Relaxed structures: Cd3Hg2Te5

Films of Cd3Hg2Te5 with (100) faces were cut to different thicknesses. Each has the bulk's composition, and bare surfaces. Indices refer to the conventional cell of the ordered crystal (Imm2). On the cubic axes of the simpler crystal in which Cd and Hg aren't told apart, (100) is of the type {110}. The in-plane lattice was held at the bulk's, and all atoms relaxed.

Cd3Hg2Te5 (Imm2), relaxed in HSE06:
{"group": "Imm2", "cell": {"a": 4.648, "b": 23.199, "c": 6.556}, "sites": [["Cd", "2a", 0, 0, 0.0004], ["Cd", "4d", 0, 0.3999, 0.0003], ["Hg", "4d", 0, 0.2001, 0.0001], ["Te", "2b", 0, 0.5, 0.7499], ["Te", "4d", 0, 0.0999, 0.7497], ["Te", "4d", 0, 0.2999, 0.7498]]}

The (100) surface of Cd3Hg2Te5 (Imm2), 4.6 Å film, relaxed in HSE06:
20
Lattice="6.5567 0 0 0 23.2111 0 0 0 15.2975" pbc="T T F"
Te 1.878 4.657 6.235
Te 1.875 9.274 6.25
Te 1.875 13.937 6.25
Te 1.878 18.554 6.235
Te 1.876 0 6.26
Cd 3.036 2.334 7.277
Hg 3.064 6.963 7.279
Cd 3.027 11.606 7.281
Hg 3.064 16.248 7.279
Cd 3.036 20.878 7.277
Cd 6.305 0 8.017
Hg 6.343 4.642 8.018
Cd 6.314 9.272 8.02
Cd 6.314 13.939 8.02
Hg 6.343 18.569 8.018
Te 5.154 2.332 9.048
Te 5.154 11.606 9.038
Te 5.154 20.88 9.048
Te 5.157 6.949 9.062
Te 5.157 16.262 9.062

The (100) surface of Cd3Hg2Te5 (Imm2), 4.6 Å film, relaxed in PBEsol:
20
Lattice="6.4893 0 0 0 22.9634 0 0 0 15.2975" pbc="T T F"
Te 1.866 4.601 6.226
Te 1.853 9.18 6.243
Te 1.853 13.783 6.243
Te 1.866 18.362 6.226
Te 1.853 0 6.251
Cd 3.003 2.304 7.29
Hg 3.035 6.89 7.288
Cd 2.991 11.482 7.296
Hg 3.035 16.073 7.288
Cd 3.003 20.66 7.29
Cd 6.236 0 8.002
Hg 6.279 4.592 8.009
Cd 6.247 9.178 8.008
Cd 6.247 13.786 8.008
Hg 6.279 18.372 8.009
Te 5.097 11.482 9.046
Te 5.098 2.302 9.055
Te 5.111 6.881 9.071
Te 5.111 16.083 9.071
Te 5.098 20.662 9.055

The (100) surface of Cd3Hg2Te5 (Imm2), 4.6 Å film, relaxed in r2SCAN:
20
Lattice="6.5544 0 0 0 23.2068 0 0 0 15.2975" pbc="T T F"
Te 1.889 4.654 6.217
Te 1.874 9.273 6.243
Te 1.874 13.934 6.243
Te 1.889 18.553 6.217
Te 1.874 0 6.256
Cd 3.028 2.333 7.289
Hg 3.066 6.961 7.295
Cd 3.014 11.603 7.293
Hg 3.066 16.246 7.295
Cd 3.028 20.874 7.289
Cd 6.291 0 8.005
Hg 6.343 4.643 8.003
Cd 6.305 9.27 8.009
Cd 6.305 13.936 8.009
Hg 6.343 18.564 8.003
Te 5.151 11.603 9.041
Te 5.152 2.33 9.054
Te 5.166 6.95 9.08
Te 5.166 16.257 9.08
Te 5.152 20.876 9.054

The (100) surface of Cd3Hg2Te5 (Imm2), 6.9 Å film, relaxed in HSE06:
30
Lattice="6.5567 0 0 0 23.2111 0 0 0 17.5937" pbc="T T F"
Te 1.638 0 6.309
Te 1.658 4.644 6.285
Te 1.639 9.282 6.309
Te 1.639 13.929 6.309
Te 1.658 18.567 6.285
Cd 3.031 2.312 6.955
Hg 3.014 6.974 6.978
Cd 3.01 11.606 6.966
Hg 3.014 16.237 6.978
Cd 3.031 20.899 6.955
Cd 0.249 0 8.797
Te 5.132 2.339 8.797
Hg 0.39 4.629 8.797
Te 5.139 6.927 8.797
Cd 0.249 9.265 8.797
Te 5.125 11.606 8.797
Cd 0.249 13.946 8.797
Te 5.139 16.284 8.797
Hg 0.39 18.582 8.797
Te 5.132 20.872 8.797
Cd 3.031 2.312 10.638
Hg 3.014 6.974 10.615
Cd 3.01 11.606 10.628
Hg 3.014 16.237 10.615
Cd 3.031 20.899 10.638
Te 1.638 0 11.284
Te 1.658 4.644 11.309
Te 1.639 9.282 11.284
Te 1.639 13.929 11.284
Te 1.658 18.567 11.309

The (100) surface of Cd3Hg2Te5 (Imm2), 6.9 Å film, relaxed in PBEsol:
30
Lattice="6.4893 0 0 0 22.9634 0 0 0 17.5937" pbc="T T F"
Te 1.606 0 6.319
Te 1.635 4.589 6.288
Te 1.61 9.184 6.321
Te 1.61 13.779 6.321
Te 1.635 18.374 6.288
Cd 2.982 2.285 7.01
Hg 2.98 6.897 7.025
Cd 2.958 11.482 7.024
Hg 2.98 16.066 7.025
Cd 2.982 20.678 7.01
Cd 0.266 0 8.796
Te 5.097 2.311 8.797
Hg 0.409 4.572 8.797
Te 5.118 6.853 8.797
Cd 0.27 9.173 8.797
Te 5.089 11.482 8.797
Cd 0.27 13.791 8.797
Te 5.118 16.111 8.797
Hg 0.409 18.391 8.797
Te 5.097 20.653 8.797
Cd 2.982 2.285 10.583
Hg 2.98 6.897 10.569
Cd 2.958 11.482 10.57
Hg 2.98 16.066 10.569
Cd 2.982 20.678 10.583
Te 1.606 0 11.274
Te 1.635 4.589 11.306
Te 1.61 9.184 11.273
Te 1.61 13.779 11.273
Te 1.635 18.374 11.306

The (100) surface of Cd3Hg2Te5 (Imm2), 6.9 Å film, relaxed in r2SCAN:
30
Lattice="6.5544 0 0 0 23.2068 0 0 0 17.5937" pbc="T T F"
Te 1.624 0 6.306
Te 1.661 4.64 6.261
Te 1.626 9.281 6.305
Te 1.626 13.925 6.305
Te 1.661 18.567 6.261
Cd 3.015 2.306 6.98
Hg 3.008 6.978 7.005
Cd 2.983 11.603 6.996
Hg 3.008 16.229 7.005
Cd 3.015 20.901 6.98
Cd 0.238 0 8.797
Te 5.135 2.347 8.797
Hg 0.464 4.618 8.797
Te 5.159 6.91 8.797
Cd 0.249 9.259 8.797
Te 5.123 11.603 8.797
Cd 0.249 13.947 8.797
Te 5.159 16.297 8.797
Hg 0.464 18.589 8.797
Te 5.135 20.86 8.797
Cd 3.015 2.306 10.613
Hg 3.008 6.978 10.59
Cd 2.983 11.603 10.597
Hg 3.008 16.229 10.59
Cd 3.015 20.901 10.613
Te 1.624 0 11.287
Te 1.661 4.639 11.333
Te 1.625 9.282 11.289
Te 1.625 13.925 11.289
Te 1.661 18.567 11.333

The (100) surface of Cd3Hg2Te5 (Imm2), 9.2 Å film, relaxed in HSE06:
40
Lattice="6.5567 0 0 0 23.2111 0 0 0 19.8899" pbc="T T F"
Te 1.718 4.654 6.212
Te 1.681 9.279 6.231
Te 1.681 13.932 6.231
Te 1.718 18.557 6.212
Te 1.664 0 6.251
Cd 2.965 2.314 7.088
Hg 2.985 6.983 7.092
Cd 2.962 11.606 7.074
Hg 2.985 16.228 7.092
Cd 2.965 20.897 7.088
Hg 0.096 4.678 8.467
Hg 0.096 18.533 8.467
Cd 0.149 0 8.612
Cd 0.143 9.261 8.578
Cd 0.143 13.95 8.578
Te 5.067 2.329 8.906
Te 5.046 6.965 8.939
Te 5.075 11.606 8.883
Te 5.046 16.246 8.939
Te 5.067 20.883 8.906
Te 1.797 0 11.006
Te 1.768 4.641 10.951
Te 1.789 9.277 10.984
Te 1.789 13.934 10.984
Te 1.768 18.571 10.951
Cd 3.421 2.345 11.312
Cd 3.427 11.606 11.278
Cd 3.421 20.866 11.312
Hg 3.374 6.928 11.422
Hg 3.374 16.284 11.422
Cd 6.24 0 12.816
Hg 6.263 4.623 12.798
Cd 6.243 9.292 12.802
Cd 6.243 13.919 12.802
Hg 6.263 18.588 12.798
Te 4.943 11.606 13.639
Te 4.959 2.326 13.659
Te 4.997 6.951 13.678
Te 4.997 16.26 13.678
Te 4.959 20.885 13.659

The (100) surface of Cd3Hg2Te5 (Imm2), 9.2 Å film, relaxed in PBEsol:
40
Lattice="6.4893 0 0 0 22.9634 0 0 0 19.8899" pbc="T T F"
Te 1.693 4.595 6.229
Te 1.693 18.369 6.229
Te 1.637 0 6.275
Te 1.652 9.184 6.25
Te 1.652 13.78 6.25
Hg 2.94 6.902 7.139
Cd 2.908 11.482 7.139
Hg 2.94 16.061 7.139
Cd 2.915 2.287 7.152
Cd 2.915 20.677 7.152
Hg 0.127 4.616 8.511
Hg 0.127 18.347 8.511
Cd 0.154 0 8.625
Cd 0.152 9.17 8.589
Cd 0.152 13.794 8.589
Te 5.02 2.3 8.933
Te 5.027 11.482 8.905
Te 5.02 20.664 8.933
Te 5.011 6.893 8.954
Te 5.011 16.071 8.954
Te 1.766 4.589 10.935
Te 1.766 18.374 10.935
Te 1.783 0 10.985
Te 1.775 9.182 10.957
Te 1.775 13.781 10.957
Cd 3.396 2.312 11.301
Cd 3.398 11.482 11.265
Cd 3.396 20.651 11.301
Hg 3.372 6.865 11.379
Hg 3.372 16.098 11.379
Cd 6.16 9.195 12.737
Cd 6.16 13.769 12.737
Cd 6.152 0 12.751
Hg 6.185 4.579 12.751
Hg 6.185 18.384 12.751
Te 4.897 2.298 13.64
Te 4.881 11.482 13.615
Te 4.897 20.666 13.64
Te 4.938 6.887 13.66
Te 4.938 16.077 13.66

The (100) surface of Cd3Hg2Te5 (Imm2), 9.2 Å film, relaxed in r2SCAN:
40
Lattice="6.5544 0 0 0 23.2068 0 0 0 19.8899" pbc="T T F"
Te 1.747 4.65 6.183
Te 1.679 9.277 6.22
Te 1.679 13.93 6.22
Te 1.747 18.557 6.183
Te 1.659 0 6.254
Cd 2.948 2.308 7.129
Hg 2.982 6.987 7.132
Cd 2.939 11.603 7.102
Hg 2.982 16.22 7.132
Cd 2.948 20.899 7.129
Hg 0.071 4.699 8.395
Hg 0.071 18.507 8.395
Cd 0.158 0 8.622
Cd 0.149 9.252 8.567
Cd 0.149 13.955 8.567
Te 5.075 2.33 8.92
Te 5.083 11.603 8.879
Te 5.075 20.877 8.92
Te 5.048 6.97 8.978
Te 5.048 16.237 8.978
Te 1.771 4.633 10.911
Te 1.771 18.573 10.911
Te 1.806 0 11.011
Te 1.798 9.274 10.97
Te 1.798 13.933 10.97
Cd 3.426 2.351 11.323
Cd 3.435 11.603 11.268
Cd 3.426 20.856 11.323
Hg 3.349 6.904 11.494
Hg 3.349 16.303 11.494
Cd 6.216 0 12.788
Hg 6.259 4.616 12.758
Cd 6.225 9.295 12.76
Cd 6.225 13.912 12.76
Hg 6.259 18.591 12.758
Te 4.936 11.603 13.635
Te 4.956 2.326 13.67
Te 5.025 6.953 13.706
Te 5.025 16.254 13.706
Te 4.956 20.88 13.67
